Relaxed structures: Hf5Mo5Ge6

One point defect at a time was put into Hf5Mo5Ge6: Mo vacancy (14-fold site); Hf vacancy (15-fold site). The perfect cell has 32 atoms. Its lattice was held, and the atoms relaxed.

A neutral Mo vacancy (14-fold site) in Hf5Mo5Ge6 (P321), 32-atom cell, relaxed in r2SCAN:
{"group": "P3", "cell": {"a": 7.724, "c": 10.585}, "sites": [["Ge", "3d", 0.0002, 0.6218, 0.4964], ["Ge", "3d", 0.3775, 0.3742, 0.9982], ["Ge", "3d", 0.4026, 0.0028, 0.7495], ["Ge", "3d", 0.4071, 0.0078, 0.2559], ["Hf", "1b", "1/3", "2/3", 0.3797], ["Hf", "1b", "1/3", "2/3", 0.8809], ["Hf", "1c", "2/3", "1/3", 0.1251], ["Hf", "1c", "2/3", "1/3", 0.6057], ["Hf", "3d", 0.0013, 0.7661, 0.7472], ["Hf", "3d", 0.0035, 0.7659, 0.2466], ["Mo", "1b", "1/3", "2/3", 0.1312], ["Mo", "1b", "1/3", "2/3", 0.6312], ["Mo", "1c", "2/3", "1/3", 0.8669], ["Mo", "3d", 0.0022, 0.2787, 0.0011], ["Mo", "3d", 0.0024, 0.2743, 0.5088]]}

A neutral Mo vacancy (14-fold site) in Hf5Mo5Ge6 (P321), 32-atom cell, relaxed in PBEsol:
{"group": "P3", "cell": {"a": 7.671, "c": 10.518}, "sites": [["Ge", "3d", 0.3795, 0.3762, 0.998], ["Ge", "3d", 0.3806, 0.3805, 0.496], ["Ge", "3d", 0.4029, 0.0028, 0.7494], ["Ge", "3d", 0.408, 0.0083, 0.2569], ["Hf", "1b", "1/3", "2/3", 0.3788], ["Hf", "1b", "1/3", "2/3", 0.8802], ["Hf", "1c", "2/3", "1/3", 0.1256], ["Hf", "1c", "2/3", "1/3", 0.6063], ["Hf", "3d", 0.0011, 0.7663, 0.7469], ["Hf", "3d", 0.0035, 0.7669, 0.246], ["Mo", "1b", "1/3", "2/3", 0.1307], ["Mo", "1b", "1/3", "2/3", 0.6307], ["Mo", "1c", "2/3", "1/3", 0.8675], ["Mo", "3d", 0.0021, 0.2763, 0.002], ["Mo", "3d", 0.0025, 0.271, 0.5086]]}

A neutral Hf vacancy (15-fold site) in Hf5Mo5Ge6 (P321), 32-atom cell, relaxed in r2SCAN:
{"group": "C2", "cell": {"a": 13.378, "b": 7.724, "c": 10.585, "beta": 90.0}, "sites": [["Ge", "2a", 0, 0.6022, 0], ["Ge", "2b", 0, 0.5855, 0.5], ["Ge", "4c", 0.0006, 0.3699, 0.2591], ["Ge", "4c", 0.1786, 0.1989, 0.5044], ["Ge", "4c", 0.1842, 0.8152, 0.7534], ["Ge", "4c", 0.1873, 0.8141, 0.2506], ["Ge", "4c", 0.201, 0.2038, 0.0044], ["Hf", "2a", 0, 0.2357, 0], ["Hf", "4c", 0.1165, 0.8864, 0.0049], ["Hf", "4c", 0.1202, 0.8692, 0.5003], ["Hf", "4c", 0.1649, 0.4999, 0.8705], ["Hf", "4c", 0.1709, 0.5007, 0.3716], ["Mo", "4c", 0.0019, 0.7186, 0.2579], ["Mo", "4c", 0.1396, 0.142, 0.7619], ["Mo", "4c", 0.1421, 0.1427, 0.2469], ["Mo", "4c", 0.1679, 0.5045, 0.1206], ["Mo", "4c", 0.1733, 0.5059, 0.6205]]}

A neutral Hf vacancy (15-fold site) in Hf5Mo5Ge6 (P321), 32-atom cell, relaxed in PBEsol:
{"group": "C2", "cell": {"a": 13.287, "b": 7.671, "c": 10.518, "beta": 90.0}, "sites": [["Ge", "2a", 0, 0.5826, 0], ["Ge", "2b", 0, 0.6015, 0.5], ["Ge", "4c", 0.0002, 0.3722, 0.7608], ["Ge", "4c", 0.1778, 0.1996, 0.0049], ["Ge", "4c", 0.1852, 0.814, 0.2538], ["Ge", "4c", 0.1884, 0.8135, 0.751], ["Ge", "4c", 0.2013, 0.2035, 0.5042], ["Hf", "2b", 0, 0.2357, 0.5], ["Hf", "4c", 0.1162, 0.8866, 0.5054], ["Hf", "4c", 0.1195, 0.8688, 0.0008], ["Hf", "4c", 0.1649, 0.4995, 0.3711], ["Hf", "4c", 0.1715, 0.5012, 0.8722], ["Mo", "4c", 0.002, 0.7208, 0.757], ["Mo", "4c", 0.1387, 0.1405, 0.2619], ["Mo", "4c", 0.1409, 0.1418, 0.747], ["Mo", "4c", 0.1676, 0.5041, 0.6213], ["Mo", "4c", 0.1738, 0.5072, 0.1207]]}
